Relaxed structures: GeTeF6

Hydrostatic pressure was applied to GeTeF6. The atoms and the lattice relaxed at each pressure.

GeTeF6 (R-3), unstable to distortion according to a learned potential, relaxed in LDA (CP2K):
{"group": "R-3", "cell": {"a": 6.004, "c": 14.708}, "sites": [["F", "18f", 0.0024, 0.4966, 0.2494], ["Ge", "3a", 0, 0, 0], ["Te", "3b", 0, 0, 0.5]]}

GeTeF6 (R-3), at 5 GPa, relaxed in PBEsol (our DFT code):
{"group": "R-3", "cell": {"a": 5.023, "c": 15.494}, "sites": [["F", "18f", 0.0038, 0.6586, 0.9135], ["Ge", "3a", 0, 0, 0], ["Te", "3b", 0, 0, 0.5]]}

GeTeF6 (R-3), at 5 GPa, relaxed in r2SCAN (GPAW):
{"group": "R-3", "cell": {"a": 4.926, "c": 15.967}, "sites": [["F", "18f", 0.0039, 0.6603, 0.9122], ["Ge", "3a", 0, 0, 0], ["Te", "3b", 0, 0, 0.5]]}

GeTeF6 (R-3), at 5 GPa, relaxed in LDA (CP2K):
{"group": "R-3", "cell": {"a": 4.894, "c": 15.509}, "sites": [["F", "18f", 0.0018, 0.3149, 0.2477], ["Ge", "3a", 0, 0, 0], ["Te", "3b", 0, 0, 0.5]]}

GeTeF6 (R-3), at 10 GPa, relaxed in PBEsol (our DFT code):
{"group": "R-3", "cell": {"a": 4.903, "c": 15.103}, "sites": [["F", "18f", 0.0085, 0.3146, 0.2476], ["Ge", "3a", 0, 0, 0], ["Te", "3b", 0, 0, 0.5]]}

GeTeF6 (R-3), at 10 GPa, relaxed in r2SCAN (GPAW):
{"group": "R-3", "cell": {"a": 4.846, "c": 15.39}, "sites": [["F", "18f", 0.0076, 0.6914, 0.2467], ["Ge", "3a", 0, 0, 0], ["Te", "3b", 0, 0, 0.5]]}

GeTeF6 (R-3), at 10 GPa, relaxed in LDA (CP2K):
{"group": "R-3", "cell": {"a": 4.832, "c": 14.982}, "sites": [["F", "18f", 0.0025, 0.6988, 0.2486], ["Ge", "3a", 0, 0, 0], ["Te", "3b", 0, 0, 0.5]]}

GeTeF6 (R-3), at 15 GPa, relaxed in PBEsol (our DFT code):
{"group": "R-3", "cell": {"a": 4.893, "c": 14.339}, "sites": [["F", "18f", 0.0107, 0.3048, 0.2489], ["Ge", "3a", 0, 0, 0], ["Te", "3b", 0, 0, 0.5]]}

GeTeF6 (R-3), at 15 GPa, relaxed in LDA (CP2K):
{"group": "R-3", "cell": {"a": 4.971, "c": 13.229}, "sites": [["F", "18f", 0.0078, 0.7156, 0.2503], ["Ge", "3a", 0, 0, 0], ["Te", "3b", 0, 0, 0.5]]}
